Relaxed structures: Sn3Si8Ge

The amount of Sb in Sn3Si8Ge was varied, by putting it in place of one Si atom (next to 1 Si and 3 Sn) in cells of 36 and 12 atoms. In each cell the atoms and the lattice relaxed.

Sn3Si8Ge (P31m), relaxed in rev-vdW-DF2 (CP2K):
{"group": "P31m", "cell": {"a": 7.065, "c": 6.77}, "sites": [["Ge", "1a", 0, 0, 0.9354], ["Si", "1a", 0, 0, 0.5745], ["Si", "2b", "1/3", "2/3", 0.5859], ["Si", "2b", "1/3", "2/3", 0.9365], ["Si", "3c", 0, 0.6587, 0.046], ["Sn", "3c", 0, 0.6642, 0.4357]]}

Sb substituting for Si (next to 1 Si and 3 Sn) in Sn3Si8Ge (P31m), 4.17% Sb, relaxed in r2SCAN (VASP):
{"group": "R3", "cell": {"a": 12.204, "c": 20.164}, "sites": [["Ge", "9b", 0.0007, 0.3337, 0.2015], ["Sb", "3a", 0, 0, 0.0831], ["Si", "3a", 0, 0, 0.2112], ["Si", "3a", 0, 0, 0.4172], ["Si", "3a", 0, 0, 0.5347], ["Si", "3a", 0, 0, 0.7508], ["Si", "3a", 0, 0, 0.8685], ["Si", "9b", 0.0007, 0.6672, 0.2015], ["Si", "9b", 0.0026, 0.6673, 0.4178], ["Si", "9b", 0.0026, 0.3353, 0.4148], ["Si", "9b", 0.1062, 0.8865, 0.5704], ["Si", "9b", 0.107, 0.8859, 0.9015], ["Si", "9b", 0.1077, 0.8855, 0.239], ["Sn", "9b", 0.0932, 0.5477, 0.6965], ["Sn", "9b", 0.1094, 0.8885, 0.7001], ["Sn", "9b", 0.1101, 0.888, 0.3684]]}

Sb substituting for Si (next to 1 Si and 3 Sn) in Sn3Si8Ge (P31m), 4.17% Sb, relaxed in PBEsol (VASP):
{"group": "R3", "cell": {"a": 12.178, "c": 20.091}, "sites": [["Ge", "9b", 0.0007, 0.3337, 0.2018], ["Sb", "3a", 0, 0, 0.0832], ["Si", "3a", 0, 0, 0.2117], ["Si", "3a", 0, 0, 0.4171], ["Si", "3a", 0, 0, 0.5349], ["Si", "3a", 0, 0, 0.7508], ["Si", "3a", 0, 0, 0.8688], ["Si", "9b", 0.0008, 0.6672, 0.2019], ["Si", "9b", 0.0027, 0.3355, 0.4149], ["Si", "9b", 0.0027, 0.6672, 0.4178], ["Si", "9b", 0.1063, 0.8867, 0.5702], ["Si", "9b", 0.1071, 0.8861, 0.9013], ["Si", "9b", 0.1079, 0.8855, 0.2388], ["Sn", "9b", 0.093, 0.5476, 0.6964], ["Sn", "9b", 0.1094, 0.8886, 0.6999], ["Sn", "9b", 0.1101, 0.888, 0.3683]]}

Sb substituting for Si (next to 1 Si and 3 Sn) in Sn3Si8Ge (P31m), 4.17% Sb, relaxed in rev-vdW-DF2 (CP2K):
{"group": "R3", "cell": {"a": 12.32, "c": 20.403}, "sites": [["Ge", "9b", 0.0007, 0.3333, 0.8678], ["Sb", "3a", 0, 0, 0.7501], ["Si", "3a", 0, 0, 0.0846], ["Si", "3a", 0, 0, 0.2014], ["Si", "3a", 0, 0, 0.4176], ["Si", "3a", 0, 0, 0.5347], ["Si", "3a", 0, 0, 0.8781], ["Si", "9b", 0, 0.6658, 0.5346], ["Si", "9b", 0.0024, 0.6671, 0.085], ["Si", "9b", 0.0025, 0.3355, 0.0811], ["Si", "9b", 0.1047, 0.8856, 0.2368], ["Si", "9b", 0.1055, 0.8849, 0.5679], ["Si", "9b", 0.1062, 0.8846, 0.9059], ["Sn", "9b", 0.093, 0.5478, 0.363], ["Sn", "9b", 0.109, 0.8882, 0.3667], ["Sn", "9b", 0.1099, 0.8878, 0.0356]]}

Sb substituting for Si (next to 1 Si and 3 Sn) in Sn3Si8Ge (P31m), 12.5% Sb, relaxed in r2SCAN (VASP):
12
Lattice="0 0 6.7787 6.1714 3.5631 0 -6.1714 3.5631 0" pbc="T T T"
Si -0.036 0.043 0.277
Si -2.076 3.511 0.277
Si 2.112 3.573 0.277
Sn -1.891 3.451 2.876
Sn 5.991 3.475 2.876
Sn 2.071 3.763 2.876
Si -2.057 1.188 4.007
Sb 2.057 1.188 3.954
Si 0 4.751 3.95
Si -2.057 1.188 6.362
Ge 0 4.751 6.373
Si 2.057 1.188 6.567

Sb substituting for Si (next to 1 Si and 3 Sn) in Sn3Si8Ge (P31m), 12.5% Sb, relaxed in PBEsol (VASP):
12
Lattice="0 0 6.749 6.1537 3.5528 0 -6.1537 3.5528 0" pbc="T T T"
Si -0.034 0.039 0.268
Si -2.068 3.504 0.268
Si 2.102 3.562 0.268
Sn -1.883 3.441 2.859
Sn 5.972 3.463 2.859
Sn 2.064 3.755 2.859
Sb 2.051 1.184 3.937
Si 0 4.737 3.939
Si -2.051 1.184 3.993
Si -2.051 1.184 6.344
Ge 0 4.737 6.355
Si 2.051 1.184 6.547

Sb substituting for Si (next to 1 Si and 3 Sn) in Sn3Si8Ge (P31m), 12.5% Sb, relaxed in rev-vdW-DF2 (CP2K):
12
Lattice="0 0 6.8931 6.2263 3.5948 0 -6.2263 3.5948 0" pbc="T T T"
Si -0.034 0.06 0.287
Si -2.11 3.535 0.287
Si 2.145 3.594 0.287
Sn -1.905 3.475 2.92
Sn 6.037 3.507 2.92
Sn 2.094 3.802 2.92
Sb 2.075 1.198 4.034
Si 0 4.793 4.009
Si -2.075 1.198 4.088
Si -2.075 1.198 6.461
Ge 0 4.793 6.466
Si 2.075 1.198 6.679
